Relaxed structures: TaNbO4

In TaNbO4, every Nb atom was replaced by Ti or V. Each began in the structure of TaNbO4, and the atoms and the lattice relaxed within its symmetry.

TaTiO4 (P-421m), held on the lattice of TaNbO4, spin-polarized, relaxed in PBEsol (VASP):
{"group": "P-42_1m", "cell": {"a": 4.927, "c": 5.771}, "sites": [["O", "4e", 0.2006, 0.7006, 0.374], ["O", "4e", 0.2034, 0.7034, 0.877], ["Ta", "2c", 0, 0.5, 0.1301], ["Ti", "2c", 0, 0.5, 0.6213]]}
